MnCu3 (P4/mmm)

This crystal was built from FeCu3 (Cmmm) by replacing Fe by Mn.

Structure relaxed by PBE in the program Quantum ESPRESSO. Also run on that structure: r2SCAN (VASP). Relaxed separately: the machine-learned potential PET-OMat-S.

Computing times, on virtual CPUs of a shared server
Method | k-points | One run
PBE (Quantum ESPRESSO) | 14×14×5 | 2.3 min on 8 CPUs
r2SCAN (VASP) | 14×14×5 | not given
PET-OMat-S | n/a | under 1 s on 1 CPU
One run is the wall time to compute the 4-atom cell from scratch, at fixed geometry with those k-points, plus any analysis of its bands, orbitals and charges, which differs between methods.

The density of states is a broadened average over interpolated bands, and can be 20% or more from the value at the Fermi level itself. The formation energy's elemental references include antiferromagnetic fcc Mn. The Fermi velocity is from interpolated bands, which at times puts it 10 to 20% too low. Bulk MnCu3 was computed with parallel spins. At its relaxed geometry under PBE, one antiparallel start ends about 160 meV per magnetic atom lower, so the moment, gap and stability given are not the ground state's.

data_MnCu3
_symmetry_space_group_name_H-M 'P4/mmm'
_symmetry_Int_Tables_number 123
_cell_length_a 2.7
_cell_length_b 2.7
_cell_length_c 6.868
_cell_angle_alpha 90
_cell_angle_beta 90
_cell_angle_gamma 90
loop_
_atom_site_label
_atom_site_fract_x
_atom_site_fract_y
_atom_site_fract_z
Mn1 0 0 0
Cu1 0.5 0.5 0.2564
Cu2 0 0 0.5

Formation energy (eV/atom): PBE gives 0.099, PET-OMat-S gives 0.098
Spin moment per atom (μB): PBE gives 0.92, r2SCAN gives 0.99
Volume per atom (Å³): PBE gives 12.51, PET-OMat-S gives 12.33
Bulk modulus (GPa): PET-OMat-S gives 114
Density of states at E_F (states/eV per atom): PBE gives 0.52, r2SCAN gives 0.33
Mean Fermi velocity (10⁵ m/s): PBE gives 5.2, r2SCAN gives 7.8

It has no band gap in PBE, and the states at the Fermi level are mainly Mn d and Cu d.

At 0 K, PET-OMat-S finds no imaginary vibration in a supercell of 64 atoms. In PBE it is unstable against its elements.